Relaxed structures: ZrTi7C4

One point defect at a time was put into ZrTi7C4: C vacancy (site 2 of 3); C vacancy (site 3 of 3); Ti vacancy (site 5 of 5). The perfect cell has 36 atoms. Its lattice was held, and the atoms relaxed.

ZrTi7C4 (Pm), relaxed in r2SCAN:
{"group": "Pm", "cell": {"a": 5.209, "b": 6.229, "c": 5.388, "beta": 109.98}, "sites": [["C", "1a", 0.4848, 0, 0.5033], ["C", "1b", 0.5039, 0.5, 0.4997], ["C", "2c", 0.4925, 0.2552, 0.994], ["Ti", "1a", 0.2678, 0, 0.7693], ["Ti", "1b", 0.261, 0.5, 0.7468], ["Ti", "1b", 0.7322, 0.5, 0.2367], ["Ti", "2c", 0.2723, 0.2552, 0.2555], ["Ti", "2c", 0.7287, 0.2502, 0.7435], ["Zr", "1a", 0.7636, 0, 0.258]]}

ZrTi7C4 (Pm), relaxed in PBEsol:
{"group": "Pm", "cell": {"a": 5.161, "b": 6.175, "c": 5.343, "beta": 110.05}, "sites": [["C", "1a", 0.5037, 0, 0.4998], ["C", "1b", 0.4863, 0.5, 0.5036], ["C", "2c", 0.4929, 0.2448, 0.9942], ["Ti", "1a", 0.2593, 0, 0.7463], ["Ti", "1a", 0.7335, 0, 0.2381], ["Ti", "1b", 0.2662, 0.5, 0.7679], ["Ti", "2c", 0.2701, 0.245, 0.2549], ["Ti", "2c", 0.7304, 0.2496, 0.7441], ["Zr", "1b", 0.7641, 0.5, 0.2579]]}

ZrTi7C4 (Pm), relaxed in r2SCAN+D3(BJ)-ATM:
{"group": "Pm", "cell": {"a": 5.182, "b": 6.208, "c": 5.373, "beta": 110.07}, "sites": [["C", "1a", 0.5046, 0, 0.4999], ["C", "1b", 0.4835, 0.5, 0.5029], ["C", "2c", 0.4925, 0.2448, 0.994], ["Ti", "1a", 0.2595, 0, 0.746], ["Ti", "1a", 0.734, 0, 0.2371], ["Ti", "1b", 0.2664, 0.5, 0.7694], ["Ti", "2c", 0.271, 0.2442, 0.2546], ["Ti", "2c", 0.7301, 0.25, 0.7442], ["Zr", "1b", 0.765, 0.5, 0.2589]]}

A neutral C vacancy (site 2 of 3) in ZrTi7C4 (Pm), 36-atom cell, relaxed in r2SCAN:
35
Lattice="5.2092 6.2293 0.0191 1.8594 -6.2293 -5.057 -3.3498 6.2293 -5.0761" pbc="T T T"
Ti 1.922 3.135 -8.873
Ti -0.569 1.599 -8.847
Zr 2.002 6.224 -8.809
C 0.101 0.004 -7.595
C 0.203 3.114 -7.604
Ti 0.929 -1.541 -6.372
Ti 0.922 1.56 -6.379
Ti -1.514 3.121 -6.362
Ti 0.915 4.675 -6.356
Ti 0.977 7.785 -6.361
Ti 6.154 1.552 -6.329
Ti 3.697 3.121 -6.326
Ti -1.559 6.209 -6.257
Ti 3.684 -0.016 -6.209
Ti 3.684 6.226 -6.231
C 4.439 -1.616 -5.072
C -0.779 1.591 -5.102
C 4.437 1.589 -5.076
C -0.775 4.645 -5.096
C 4.438 4.638 -5.075
Ti 0.024 3.126 -3.88
Ti 2.814 -1.591 -3.76
Zr 0.138 -0.006 -3.763
Ti 5.228 3.114 -3.831
Ti -2.396 4.657 -3.784
Zr 0.173 6.236 -3.754
Ti 2.781 7.829 -3.768
Ti 2.803 1.583 -3.738
Ti 2.792 4.626 -3.749
C 3.451 0.01 -2.485
C -1.646 3.115 -2.538
C 3.548 3.102 -2.504
C 3.444 6.23 -2.502
Ti 1.781 3.133 -1.306
Ti 4.258 4.645 -1.278

A neutral C vacancy (site 2 of 3) in ZrTi7C4 (Pm), 36-atom cell, relaxed in PBEsol:
35
Lattice="5.1612 6.1752 0.0149 1.8463 -6.1752 -5.0144 -3.315 6.1752 -5.0292" pbc="T T T"
Ti -0.571 1.583 -8.761
Ti 1.911 3.107 -8.794
Zr 1.993 6.167 -8.737
C 0.114 0.004 -7.526
C 0.208 3.087 -7.536
Ti 0.932 -1.53 -6.314
Ti 0.926 1.546 -6.318
Ti 6.102 1.542 -6.278
Ti -1.502 3.094 -6.305
Ti 3.658 3.094 -6.277
Ti 0.92 4.632 -6.299
Ti 0.983 7.72 -6.311
Ti 3.648 -0.016 -6.17
Ti -1.54 6.152 -6.208
Ti 3.65 6.173 -6.186
C -0.763 1.577 -5.055
C 4.4 -1.604 -5.032
C 4.399 1.574 -5.035
C -0.761 4.606 -5.049
C 4.403 4.598 -5.034
Ti 0.031 3.1 -3.836
Ti 5.186 3.087 -3.797
Ti -2.382 4.615 -3.751
Ti 2.78 -1.576 -3.73
Zr 0.146 -0.005 -3.729
Ti 2.771 1.569 -3.714
Ti 2.762 4.591 -3.722
Zr 0.171 6.185 -3.726
Ti 2.755 7.757 -3.738
C 3.429 0.009 -2.466
C -1.632 3.088 -2.515
C 3.517 3.076 -2.487
C 3.425 6.176 -2.479
Ti 1.768 3.104 -1.298
Ti 4.229 4.607 -1.268

A neutral C vacancy (site 2 of 3) in ZrTi7C4 (Pm), 36-atom cell, relaxed in r2SCAN+D3(BJ)-ATM:
35
Lattice="5.1817 6.2081 0.0125 1.856 -6.2081 -5.0422 -3.3257 6.2081 -5.0547" pbc="T T T"
Ti -0.557 1.596 -8.823
Ti 1.929 3.119 -8.848
Zr 2.006 6.202 -8.777
C 0.104 0.004 -7.571
C 0.216 3.103 -7.577
Ti 0.932 1.552 -6.356
Ti 0.938 -1.534 -6.348
Ti 6.137 1.546 -6.311
Ti -1.503 3.11 -6.343
Ti 3.679 3.11 -6.314
Ti 0.923 4.662 -6.332
Ti 0.984 7.757 -6.336
Ti 3.666 -0.016 -6.195
Ti -1.548 6.195 -6.228
Ti 3.666 6.206 -6.215
C 4.422 -1.612 -5.061
C -0.766 1.585 -5.084
C 4.419 1.584 -5.065
C -0.765 4.63 -5.079
C 4.421 4.622 -5.064
Ti 0.036 3.116 -3.864
Ti 2.798 -1.591 -3.756
Ti 5.213 3.103 -3.823
Ti -2.384 4.638 -3.772
Ti 2.767 7.805 -3.762
Zr 0.148 -0.006 -3.745
Ti 2.788 1.583 -3.734
Ti 2.778 4.607 -3.743
Zr 0.182 6.215 -3.737
C 3.426 0.01 -2.485
C -1.631 3.104 -2.527
C 3.535 3.091 -2.499
C 3.425 6.209 -2.499
Ti 1.768 3.121 -1.308
Ti 4.244 4.63 -1.276

A neutral C vacancy (site 3 of 3) in ZrTi7C4 (Pm), 36-atom cell, relaxed in r2SCAN:
35
Lattice="5.2092 6.2293 0.0191 1.8594 -6.2293 -5.057 -3.3498 6.2293 -5.0761" pbc="T T T"
Ti 1.943 3.114 -8.94
Ti -0.562 1.592 -8.839
Zr 1.994 6.209 -8.808
C 0.097 0.008 -7.578
Ti 0.919 -1.55 -6.369
Ti 0.961 1.545 -6.351
Ti 0.956 4.692 -6.351
Ti 0.915 7.773 -6.354
Ti 6.126 1.555 -6.344
Ti -1.622 3.117 -6.311
Ti 3.671 3.119 -6.341
Ti 3.681 -0.013 -6.211
Ti -1.521 6.221 -6.231
Ti 3.695 6.252 -6.222
C 4.431 -1.598 -5.073
C -0.757 1.602 -5.112
C 4.433 1.589 -5.078
C -0.758 4.633 -5.109
C 4.436 4.64 -5.081
C -0.777 7.823 -5.093
Ti 0.022 3.118 -3.88
Ti 2.786 -1.606 -3.76
Zr 0.155 0.009 -3.768
Ti 2.803 1.585 -3.751
Ti 5.253 3.111 -3.841
Ti 2.808 4.646 -3.756
Ti -2.397 4.651 -3.789
Zr 0.142 6.24 -3.755
Ti 2.811 7.815 -3.777
C 3.435 -0.01 -2.505
C -1.659 3.116 -2.543
C 3.558 3.113 -2.52
C 3.451 6.232 -2.503
Ti 1.833 3.109 -1.258
Ti 4.266 4.674 -1.271

A neutral C vacancy (site 3 of 3) in ZrTi7C4 (Pm), 36-atom cell, relaxed in PBEsol:
35
Lattice="5.1612 6.1752 0.0149 1.8463 -6.1752 -5.0144 -3.315 6.1752 -5.0292" pbc="T T T"
Ti 1.939 3.086 -8.866
Ti -0.557 1.575 -8.765
Zr 1.987 6.159 -8.734
C 0.113 0.011 -7.509
Ti 0.926 -1.537 -6.309
Ti 0.959 1.534 -6.293
Ti 6.084 1.542 -6.29
Ti -1.605 3.09 -6.254
Ti 3.642 3.092 -6.29
Ti 0.954 4.648 -6.294
Ti 0.918 7.707 -6.298
Ti 3.646 -0.012 -6.166
Ti -1.509 6.17 -6.182
Ti 3.66 6.193 -6.177
C -0.747 1.587 -5.066
C -0.75 4.594 -5.063
C 4.396 -1.584 -5.029
C 4.398 1.575 -5.036
C 4.402 4.6 -5.038
C -0.764 7.755 -5.045
Ti 0.029 3.091 -3.839
Ti 5.205 3.084 -3.806
Ti -2.382 4.613 -3.753
Ti 2.754 -1.584 -3.735
Zr 0.157 0.007 -3.734
Ti 2.769 1.568 -3.725
Ti 2.773 4.605 -3.731
Zr 0.148 6.184 -3.725
Ti 2.779 7.748 -3.747
C 3.415 -0.013 -2.484
C -1.639 3.09 -2.519
C 3.525 3.086 -2.5
C 3.425 6.177 -2.483
Ti 1.809 3.083 -1.255
Ti 4.235 4.632 -1.263

A neutral C vacancy (site 3 of 3) in ZrTi7C4 (Pm), 36-atom cell, relaxed in r2SCAN+D3(BJ)-ATM:
35
Lattice="5.1817 6.2081 0.0125 1.856 -6.2081 -5.0422 -3.3257 6.2081 -5.0547" pbc="T T T"
Ti 1.949 3.103 -8.906
Ti -0.552 1.595 -8.81
Zr 2 6.187 -8.775
C 0.1 0.01 -7.555
Ti 0.929 -1.541 -6.344
Ti 0.97 1.542 -6.329
Ti 6.109 1.549 -6.326
Ti -1.611 3.106 -6.294
Ti 3.653 3.109 -6.329
Ti 0.964 4.671 -6.331
Ti 0.923 7.744 -6.332
Ti 3.662 -0.013 -6.194
Ti -1.513 6.199 -6.208
Ti 3.676 6.231 -6.205
C 4.414 -1.593 -5.061
C -0.746 1.598 -5.094
C 4.416 1.584 -5.067
C -0.747 4.617 -5.091
C 4.42 4.624 -5.069
C -0.767 7.796 -5.075
Ti 0.036 3.107 -3.865
Ti 2.771 -1.607 -3.753
Zr 0.165 0.009 -3.751
Ti 5.24 3.1 -3.832
Ti -2.384 4.632 -3.777
Ti 2.792 4.627 -3.753
Ti 2.797 7.793 -3.772
Ti 2.788 1.581 -3.747
Zr 0.152 6.219 -3.738
C 3.413 -0.012 -2.503
C -1.642 3.107 -2.531
C 3.545 3.102 -2.515
C 3.43 6.211 -2.501
Ti 1.818 3.099 -1.26
Ti 4.251 4.658 -1.269

A neutral Ti vacancy (site 5 of 5) in ZrTi7C4 (Pm), 36-atom cell, relaxed in r2SCAN:
35
Lattice="5.2092 6.2293 0.0191 1.8594 -6.2293 -5.057 -3.3498 6.2293 -5.0761" pbc="T T T"
Ti -0.498 1.635 -8.849
Zr 2.003 6.199 -8.828
C 0.11 0.031 -7.584
C 5.373 3.127 -7.578
C 0.13 3.104 -7.533
Ti 0.935 -1.558 -6.362
Ti 0.921 4.66 -6.363
Ti 0.9 7.762 -6.375
Ti 3.677 0.064 -6.261
Ti 0.918 1.568 -6.349
Ti 6.146 1.584 -6.341
Ti -1.557 3.114 -6.285
Ti 3.69 3.123 -6.308
Ti -1.547 6.168 -6.272
Ti 3.683 6.221 -6.21
C -0.813 7.751 -5.174
C 4.407 -1.529 -5.147
C -0.759 1.59 -5.074
C 4.463 1.59 -5.066
C -0.751 4.646 -5.072
C 4.455 4.638 -5.068
Ti 2.864 -1.662 -3.786
Zr 0.162 -0.009 -3.759
Ti 2.811 1.593 -3.782
Ti 0.027 3.12 -3.825
Ti 5.238 3.111 -3.824
Ti -2.401 4.652 -3.772
Ti 2.807 4.651 -3.771
Zr 0.136 6.278 -3.781
Ti 2.813 7.817 -3.754
C 3.445 -0.038 -2.528
C 3.539 3.111 -2.502
C 3.472 6.236 -2.502
Ti 4.257 4.67 -1.283
Ti 1.852 3.111 -1.225

A neutral Ti vacancy (site 5 of 5) in ZrTi7C4 (Pm), 36-atom cell, relaxed in PBEsol:
35
Lattice="5.1612 6.1752 0.0149 1.8463 -6.1752 -5.0144 -3.315 6.1752 -5.0292" pbc="T T T"
Ti -0.499 1.62 -8.774
Zr 1.995 6.141 -8.751
C 0.117 0.027 -7.517
C 0.151 3.079 -7.474
C 5.338 3.099 -7.514
Ti 0.934 -1.541 -6.304
Ti 0.923 1.554 -6.294
Ti 6.099 1.563 -6.287
Ti 3.654 3.092 -6.265
Ti 0.927 4.621 -6.307
Ti 0.902 7.701 -6.315
Ti 3.642 0.05 -6.208
Ti -1.536 3.089 -6.24
Ti -1.531 6.119 -6.221
Ti 3.65 6.174 -6.162
C 4.38 -1.527 -5.093
C -0.796 7.696 -5.119
C -0.746 1.578 -5.029
C 4.425 1.573 -5.025
C -0.737 4.607 -5.026
C 4.414 4.596 -5.03
Ti 2.827 -1.642 -3.755
Ti 2.778 1.574 -3.751
Ti 0.035 3.093 -3.791
Ti 5.193 3.085 -3.792
Zr 0.163 -0.01 -3.725
Ti -2.384 4.61 -3.741
Ti 2.772 4.61 -3.742
Zr 0.14 6.227 -3.745
Ti 2.78 7.752 -3.726
C 3.424 -0.032 -2.503
C 3.506 3.084 -2.487
C 3.442 6.181 -2.482
Ti 4.226 4.625 -1.274
Ti 1.824 3.087 -1.223

A neutral Ti vacancy (site 5 of 5) in ZrTi7C4 (Pm), 36-atom cell, relaxed in r2SCAN+D3(BJ)-ATM:
35
Lattice="5.1817 6.2081 0.0125 1.856 -6.2081 -5.0422 -3.3257 6.2081 -5.0547" pbc="T T T"
Ti -0.49 1.632 -8.82
Zr 2.01 6.18 -8.795
C 0.115 0.029 -7.559
C 5.353 3.115 -7.56
C 0.147 3.095 -7.507
Ti 0.911 7.737 -6.352
Ti 0.944 -1.553 -6.339
Ti 0.929 1.561 -6.326
Ti 6.128 1.577 -6.326
Ti -1.545 3.102 -6.267
Ti 3.668 3.114 -6.297
Ti 0.932 4.648 -6.338
Ti 3.659 0.06 -6.243
Ti -1.537 6.151 -6.248
Ti 3.664 6.199 -6.194
C -0.801 7.728 -5.153
C 4.392 -1.526 -5.133
C -0.747 1.585 -5.056
C 4.445 1.585 -5.056
C -0.742 4.63 -5.053
C 4.438 4.621 -5.058
Ti 2.85 -1.658 -3.779
Ti 2.794 1.59 -3.776
Ti 0.039 3.109 -3.809
Ti 5.223 3.101 -3.815
Ti -2.392 4.633 -3.761
Ti 2.792 4.633 -3.767
Zr 0.145 6.256 -3.764
Ti 2.796 7.793 -3.751
Zr 0.173 -0.01 -3.743
C 3.427 -0.037 -2.524
C 3.526 3.101 -2.499
C 3.453 6.214 -2.498
Ti 4.243 4.653 -1.281
Ti 1.837 3.099 -1.23
